Relaxed structures: Hf2ZrTiO8

Biaxial strain was applied to Hf2ZrTiO8 in the (001) plane. Positive strain is tensile. The atoms and the rest of the lattice relaxed, so that the only stress is the imposed one.

Hf2ZrTiO8 (P-42m), relaxed in PW91 (SIESTA):
{"group": "P-42m", "cell": {"a": 5.088, "c": 5.107}, "sites": [["Hf", "2f", 0, 0.5, 0.5], ["O", "4n", 0.2129, 0.2129, 0.2109], ["O", "4n", 0.2918, 0.2918, 0.7039], ["Ti", "1a", 0, 0, 0], ["Zr", "1d", 0.5, 0.5, 0]]}

Hf2ZrTiO8 (P-42m), -2.4% biaxial strain in the (001) plane, relaxed in r2SCAN (VASP):
{"group": "P-42m", "cell": {"a": 4.918, "c": 5.166}, "sites": [["Hf", "2f", 0, 0.5, 0.5], ["O", "4n", 0.2207, 0.2207, 0.2011], ["O", "4n", 0.284, 0.284, 0.6987], ["Ti", "1a", 0, 0, 0], ["Zr", "1d", 0.5, 0.5, 0]]}

Hf2ZrTiO8 (P-42m), -2.4% biaxial strain in the (001) plane, relaxed in PBEsol (VASP):
{"group": "P-42m", "cell": {"a": 4.903, "c": 5.132}, "sites": [["Hf", "2f", 0, 0.5, 0.5], ["O", "4n", 0.2194, 0.2194, 0.2056], ["O", "4n", 0.2851, 0.2851, 0.7026], ["Ti", "1a", 0, 0, 0], ["Zr", "1d", 0.5, 0.5, 0]]}

Hf2ZrTiO8 (P-42m), -2.4% biaxial strain in the (001) plane, relaxed in PW91 (SIESTA):
{"group": "P-42m", "cell": {"a": 4.966, "c": 5.223}, "sites": [["Hf", "2f", 0, 0.5, 0.5], ["O", "4n", 0.2209, 0.2209, 0.1982], ["O", "4n", 0.2846, 0.2846, 0.6978], ["Ti", "1a", 0, 0, 0], ["Zr", "1d", 0.5, 0.5, 0]]}

Hf2ZrTiO8 (P-42m), -1.2% biaxial strain in the (001) plane, relaxed in r2SCAN (VASP):
{"group": "P-42m", "cell": {"a": 4.978, "c": 5.112}, "sites": [["Hf", "2f", 0, 0.5, 0.5], ["O", "4n", 0.2174, 0.2174, 0.2061], ["O", "4n", 0.2873, 0.2873, 0.701], ["Ti", "1a", 0, 0, 0], ["Zr", "1d", 0.5, 0.5, 0]]}

Hf2ZrTiO8 (P-42m), -1.2% biaxial strain in the (001) plane, relaxed in PBEsol (VASP):
{"group": "P-42m", "cell": {"a": 4.964, "c": 5.083}, "sites": [["Hf", "2f", 0, 0.5, 0.5], ["O", "4n", 0.2165, 0.2165, 0.2097], ["O", "4n", 0.2878, 0.2878, 0.7042], ["Ti", "1a", 0, 0, 0], ["Zr", "1d", 0.5, 0.5, 0]]}

Hf2ZrTiO8 (P-42m), -1.2% biaxial strain in the (001) plane, relaxed in PW91 (SIESTA):
{"group": "P-42m", "cell": {"a": 5.027, "c": 5.164}, "sites": [["Hf", "2f", 0, 0.5, 0.5], ["O", "4n", 0.2173, 0.2173, 0.2036], ["O", "4n", 0.2881, 0.2881, 0.7003], ["Ti", "1a", 0, 0, 0], ["Zr", "1d", 0.5, 0.5, 0]]}

Hf2ZrTiO8 (P-42m), +1.2% biaxial strain in the (001) plane, relaxed in r2SCAN (VASP):
{"group": "P-42m", "cell": {"a": 5.099, "c": 5.018}, "sites": [["Hf", "2f", 0, 0.5, 0.5], ["O", "4n", 0.2101, 0.2101, 0.2171], ["O", "4n", 0.2933, 0.2933, 0.7063], ["Ti", "1a", 0, 0, 0], ["Zr", "1d", 0.5, 0.5, 0]]}

Hf2ZrTiO8 (P-42m), +1.2% biaxial strain in the (001) plane, relaxed in PBEsol (VASP):
{"group": "P-42m", "cell": {"a": 5.084, "c": 4.996}, "sites": [["Hf", "2f", 0, 0.5, 0.5], ["O", "4n", 0.2101, 0.2101, 0.2185], ["O", "4n", 0.2931, 0.2931, 0.7077], ["Ti", "1a", 0, 0, 0], ["Zr", "1d", 0.5, 0.5, 0]]}

Hf2ZrTiO8 (P-42m), +1.2% biaxial strain in the (001) plane, relaxed in PW91 (SIESTA):
{"group": "P-42m", "cell": {"a": 5.149, "c": 5.061}, "sites": [["Hf", "2f", 0, 0.5, 0.5], ["O", "4n", 0.209, 0.209, 0.2169], ["O", "4n", 0.2948, 0.2948, 0.7069], ["Ti", "1a", 0, 0, 0], ["Zr", "1d", 0.5, 0.5, 0]]}

Hf2ZrTiO8 (P-42m), +2.4% biaxial strain in the (001) plane, relaxed in r2SCAN (VASP):
{"group": "P-42m", "cell": {"a": 5.16, "c": 4.98}, "sites": [["Hf", "2f", 0, 0.5, 0.5], ["O", "4n", 0.2067, 0.2067, 0.2217], ["O", "4n", 0.2957, 0.2957, 0.7083], ["Ti", "1a", 0, 0, 0], ["Zr", "1d", 0.5, 0.5, 0]]}

Hf2ZrTiO8 (P-42m), +2.4% biaxial strain in the (001) plane, relaxed in PBEsol (VASP):
{"group": "P-42m", "cell": {"a": 5.145, "c": 4.958}, "sites": [["Hf", "2f", 0, 0.5, 0.5], ["O", "4n", 0.207, 0.207, 0.2226], ["O", "4n", 0.2954, 0.2954, 0.7094], ["Ti", "1a", 0, 0, 0], ["Zr", "1d", 0.5, 0.5, 0]]}

Hf2ZrTiO8 (P-42m), +2.4% biaxial strain in the (001) plane, relaxed in PW91 (SIESTA):
{"group": "P-42m", "cell": {"a": 5.21, "c": 5.021}, "sites": [["Hf", "2f", 0, 0.5, 0.5], ["O", "4n", 0.2053, 0.2053, 0.2221], ["O", "4n", 0.2973, 0.2973, 0.7092], ["Ti", "1a", 0, 0, 0], ["Zr", "1d", 0.5, 0.5, 0]]}

Hf2ZrTiO8 (P-42m), +2.4% biaxial strain in the (001) plane, other dimensions held, relaxed in r2SCAN (VASP):
{"group": "P-42m", "cell": {"a": 5.16, "c": 5.062}, "sites": [["Hf", "2f", 0, 0.5, 0.5], ["O", "4n", 0.208, 0.208, 0.2171], ["O", "4n", 0.2958, 0.2958, 0.7049], ["Ti", "1a", 0, 0, 0], ["Zr", "1d", 0.5, 0.5, 0]]}

Hf2ZrTiO8 (P-42m), +2.4% biaxial strain in the (001) plane, other dimensions held, relaxed in PBEsol (VASP):
{"group": "P-42m", "cell": {"a": 5.145, "c": 5.037}, "sites": [["Hf", "2f", 0, 0.5, 0.5], ["O", "4n", 0.2078, 0.2078, 0.2191], ["O", "4n", 0.2957, 0.2957, 0.7067], ["Ti", "1a", 0, 0, 0], ["Zr", "1d", 0.5, 0.5, 0]]}

Hf2ZrTiO8 (P-42m), +2.4% biaxial strain in the (001) plane, other dimensions held, relaxed in PW91 (SIESTA):
{"group": "P-42m", "cell": {"a": 5.21, "c": 5.107}, "sites": [["Hf", "2f", 0, 0.5, 0.5], ["O", "4n", 0.2068, 0.2068, 0.217], ["O", "4n", 0.2973, 0.2973, 0.7057], ["Ti", "1a", 0, 0, 0], ["Zr", "1d", 0.5, 0.5, 0]]}
